Relaxed structures: ScAuAl

In ScAuAl, one Au atom in 12 (next to 6 Al and 3 Sc) was replaced by Zn, Pd or Ag. All runs used one cell of 36 atoms, in which the atoms and the lattice relaxed.

ScAuAl (P-62c), relaxed in HSEsol (doubtful: the k-mesh, or the interpolation on it, may be too coarse):
{"group": "P-62c", "cell": {"a": 7.112, "c": 7.42}, "sites": [["Al", "6g", 0, 0.2567, 0], ["Au", "2b", 0, 0, 0.25], ["Au", "4f", "1/3", "2/3", 0.0142], ["Sc", "6h", 0.0102, 0.5993, 0.75]]}

Zn substituting for Au (next to 6 Al and 3 Sc) in ScAuAl (P-62c), 1 in 12, relaxed in PBEsol (doubtful: the k-mesh, or the interpolation on it, may be too coarse):
{"group": "P-6", "cell": {"a": 7.109, "c": 14.817}, "sites": [["Al", "6l", 0, 0.7447, 0.1234], ["Al", "6l", 0.0003, 0.7418, 0.3747], ["Au", "1b", 0, 0, 0.5], ["Au", "2g", 0, 0, 0.25], ["Au", "2h", "1/3", "2/3", 0.1359], ["Au", "2h", "1/3", "2/3", 0.3634], ["Au", "2i", "2/3", "1/3", 0.113], ["Au", "2i", "2/3", "1/3", 0.3849], ["Sc", "3j", 0.0169, 0.4121, 0], ["Sc", "3k", 0.0157, 0.4141, 0.5], ["Sc", "6l", 0.4133, 0.0163, 0.2492], ["Zn", "1a", 0, 0, 0]]}

Zn substituting for Au (next to 6 Al and 3 Sc) in ScAuAl (P-62c), 1 in 12, relaxed in r2SCAN (doubtful: the k-mesh, or the interpolation on it, may be too coarse):
{"group": "P-6", "cell": {"a": 7.122, "c": 15.032}, "sites": [["Al", "6l", 0, 0.748, 0.1233], ["Al", "6l", 0.0002, 0.7445, 0.3748], ["Au", "1b", 0, 0, 0.5], ["Au", "2g", 0, 0, 0.2501], ["Au", "2h", "1/3", "2/3", 0.1341], ["Au", "2h", "1/3", "2/3", 0.3653], ["Au", "2i", "2/3", "1/3", 0.115], ["Au", "2i", "2/3", "1/3", 0.3832], ["Sc", "3j", 0.014, 0.4125, 0], ["Sc", "3k", 0.013, 0.414, 0.5], ["Sc", "6l", 0.4135, 0.0137, 0.2493], ["Zn", "1a", 0, 0, 0]]}

Zn substituting for Au (next to 6 Al and 3 Sc) in ScAuAl (P-62c), 1 in 12, relaxed in HSEsol (doubtful: the k-mesh, or the interpolation on it, may be too coarse):
{"group": "P-6", "cell": {"a": 7.103, "c": 14.811}, "sites": [["Al", "6l", 0.0001, 0.7453, 0.124], ["Al", "6l", 0.0002, 0.7431, 0.3748], ["Au", "1b", 0, 0, 0.5], ["Au", "2g", 0, 0, 0.2499], ["Au", "2h", "1/3", "2/3", 0.137], ["Au", "2h", "1/3", "2/3", 0.3626], ["Au", "2i", "2/3", "1/3", 0.112], ["Au", "2i", "2/3", "1/3", 0.3861], ["Sc", "3j", 0.0179, 0.4148, 0], ["Sc", "3k", 0.0164, 0.4151, 0.5], ["Sc", "6l", 0.4144, 0.0172, 0.2496], ["Zn", "1a", 0, 0, 0]]}

Zn substituting for Au (next to 6 Al and 3 Sc) in ScAuAl (P-62c), 1 in 12, relaxed in HSE06 (doubtful: the k-mesh, or the interpolation on it, may be too coarse):
{"group": "P-6", "cell": {"a": 7.152, "c": 14.957}, "sites": [["Al", "6l", 0.0002, 0.7437, 0.3748], ["Al", "6l", 0.0003, 0.7457, 0.1242], ["Au", "1b", 0, 0, 0.5], ["Au", "2g", 0, 0, 0.25], ["Au", "2h", "1/3", "2/3", 0.1362], ["Au", "2h", "1/3", "2/3", 0.3636], ["Au", "2i", "2/3", "1/3", 0.113], ["Au", "2i", "2/3", "1/3", 0.3853], ["Sc", "3j", 0.0165, 0.4141, 0], ["Sc", "3k", 0.0152, 0.4143, 0.5], ["Sc", "6l", 0.4137, 0.0161, 0.2497], ["Zn", "1a", 0, 0, 0]]}

Pd substituting for Au (next to 6 Al and 3 Sc) in ScAuAl (P-62c), 1 in 12, relaxed in PBEsol (doubtful: the k-mesh, or the interpolation on it, may be too coarse):
{"group": "P-6", "cell": {"a": 7.282, "c": 14.05}, "sites": [["Al", "6l", 0.265, 0.2643, 0.1204], ["Al", "6l", 0.2656, 0.2655, 0.3737], ["Au", "1b", 0, 0, 0.5], ["Au", "2g", 0, 0, 0.2471], ["Au", "2h", "1/3", "2/3", 0.1332], ["Au", "2h", "1/3", "2/3", 0.3659], ["Au", "2i", "2/3", "1/3", 0.1157], ["Au", "2i", "2/3", "1/3", 0.3835], ["Pd", "1a", 0, 0, 0], ["Sc", "3j", 0.0124, 0.4039, 0], ["Sc", "3k", 0.012, 0.4046, 0.5], ["Sc", "6l", 0.4058, 0.012, 0.2484]]}

Pd substituting for Au (next to 6 Al and 3 Sc) in ScAuAl (P-62c), 1 in 12, relaxed in r2SCAN (doubtful: the k-mesh, or the interpolation on it, may be too coarse):
{"group": "P-6", "cell": {"a": 7.307, "c": 14.218}, "sites": [["Al", "6l", 0, 0.7372, 0.3735], ["Al", "6l", 0.2634, 0.2628, 0.1201], ["Au", "1b", 0, 0, 0.5], ["Au", "2g", 0, 0, 0.2463], ["Au", "2h", "1/3", "2/3", 0.1307], ["Au", "2h", "1/3", "2/3", 0.3683], ["Au", "2i", "2/3", "1/3", 0.1182], ["Au", "2i", "2/3", "1/3", 0.3808], ["Pd", "1a", 0, 0, 0], ["Sc", "3j", 0.009, 0.4032, 0], ["Sc", "3k", 0.0086, 0.404, 0.5], ["Sc", "6l", 0.405, 0.0086, 0.2483]]}

Pd substituting for Au (next to 6 Al and 3 Sc) in ScAuAl (P-62c), 1 in 12, relaxed in HSEsol (doubtful: the k-mesh, or the interpolation on it, may be too coarse):
{"group": "P-6", "cell": {"a": 7.294, "c": 13.947}, "sites": [["Al", "6l", 0, 0.7344, 0.3737], ["Al", "6l", 0.2648, 0.2642, 0.1203], ["Au", "1b", 0, 0, 0.5], ["Au", "2g", 0, 0, 0.2472], ["Au", "2h", "1/3", "2/3", 0.1315], ["Au", "2h", "1/3", "2/3", 0.3675], ["Au", "2i", "2/3", "1/3", 0.1174], ["Au", "2i", "2/3", "1/3", 0.3817], ["Pd", "1a", 0, 0, 0], ["Sc", "3j", 0.0096, 0.4013, 0], ["Sc", "3k", 0.0092, 0.4022, 0.5], ["Sc", "6l", 0.4032, 0.0093, 0.2483]]}

Pd substituting for Au (next to 6 Al and 3 Sc) in ScAuAl (P-62c), 1 in 12, relaxed in HSE06 (doubtful: the k-mesh, or the interpolation on it, may be too coarse):
{"group": "P-6", "cell": {"a": 7.344, "c": 14.083}, "sites": [["Al", "6l", 0, 0.7348, 0.3737], ["Al", "6l", 0.2643, 0.2639, 0.1203], ["Au", "1b", 0, 0, 0.5], ["Au", "2g", 0, 0, 0.2472], ["Au", "2h", "1/3", "2/3", 0.1301], ["Au", "2h", "1/3", "2/3", 0.3689], ["Au", "2i", "2/3", "1/3", 0.1187], ["Au", "2i", "2/3", "1/3", 0.3804], ["Pd", "1a", 0, 0, 0], ["Sc", "3j", 0.0078, 0.4002, 0], ["Sc", "3k", 0.0076, 0.4014, 0.5], ["Sc", "6l", 0.4024, 0.0076, 0.2482]]}

Ag substituting for Au (next to 6 Al and 3 Sc) in ScAuAl (P-62c), 1 in 12, relaxed in PBEsol (doubtful: the k-mesh, or the interpolation on it, may be too coarse):
{"group": "P-6", "cell": {"a": 7.274, "c": 14.154}, "sites": [["Ag", "1a", 0, 0, 0], ["Al", "6l", 0.0007, 0.7311, 0.1243], ["Al", "6l", 0.0007, 0.7353, 0.374], ["Au", "1b", 0, 0, 0.5], ["Au", "2g", 0, 0, 0.2467], ["Au", "2h", "1/3", "2/3", 0.1396], ["Au", "2h", "1/3", "2/3", 0.3613], ["Au", "2i", "2/3", "1/3", 0.1127], ["Au", "2i", "2/3", "1/3", 0.3872], ["Sc", "3j", 0.0191, 0.4124, 0], ["Sc", "3k", 0.0175, 0.4093, 0.5], ["Sc", "6l", 0.4073, 0.0176, 0.2498]]}

Ag substituting for Au (next to 6 Al and 3 Sc) in ScAuAl (P-62c), 1 in 12, relaxed in r2SCAN (doubtful: it relaxed to a cell whose proportions differ from the given one's by over 8%):
{"group": "P-6", "cell": {"a": 7.142, "c": 15.052}, "sites": [["Ag", "1a", 0, 0, 0], ["Al", "6l", 0.0004, 0.7456, 0.3748], ["Al", "6l", 0.0006, 0.7439, 0.125], ["Au", "1b", 0, 0, 0.5], ["Au", "2g", 0, 0, 0.2492], ["Au", "2h", "1/3", "2/3", 0.1332], ["Au", "2h", "1/3", "2/3", 0.368], ["Au", "2i", "2/3", "1/3", 0.1204], ["Au", "2i", "2/3", "1/3", 0.3807], ["Sc", "3j", 0.0105, 0.417, 0], ["Sc", "3k", 0.0099, 0.4123, 0.5], ["Sc", "6l", 0.4106, 0.0094, 0.2503]]}

Ag substituting for Au (next to 6 Al and 3 Sc) in ScAuAl (P-62c), 1 in 12, relaxed in HSEsol (doubtful: the k-mesh, or the interpolation on it, may be too coarse):
{"group": "P-6", "cell": {"a": 7.285, "c": 14.064}, "sites": [["Ag", "1a", 0, 0, 0], ["Al", "6l", 0.0006, 0.734, 0.3744], ["Al", "6l", 0.0009, 0.7313, 0.1252], ["Au", "1b", 0, 0, 0.5], ["Au", "2g", 0, 0, 0.2481], ["Au", "2h", "1/3", "2/3", 0.1407], ["Au", "2h", "1/3", "2/3", 0.3603], ["Au", "2i", "2/3", "1/3", 0.1116], ["Au", "2i", "2/3", "1/3", 0.3884], ["Sc", "3j", 0.0198, 0.4131, 0], ["Sc", "3k", 0.0183, 0.4089, 0.5], ["Sc", "6l", 0.407, 0.0181, 0.25]]}

Ag substituting for Au (next to 6 Al and 3 Sc) in ScAuAl (P-62c), 1 in 12, relaxed in HSE06 (doubtful: the k-mesh, or the interpolation on it, may be too coarse):
{"group": "P-6", "cell": {"a": 7.336, "c": 14.191}, "sites": [["Ag", "1a", 0, 0, 0], ["Al", "6l", 0.0006, 0.7341, 0.3745], ["Al", "6l", 0.0009, 0.7314, 0.1254], ["Au", "1b", 0, 0, 0.5], ["Au", "2g", 0, 0, 0.2482], ["Au", "2h", "1/3", "2/3", 0.1405], ["Au", "2h", "1/3", "2/3", 0.3607], ["Au", "2i", "2/3", "1/3", 0.1122], ["Au", "2i", "2/3", "1/3", 0.3882], ["Sc", "3j", 0.0192, 0.4131, 0], ["Sc", "3k", 0.0178, 0.4084, 0.5], ["Sc", "6l", 0.4066, 0.0176, 0.2502]]}
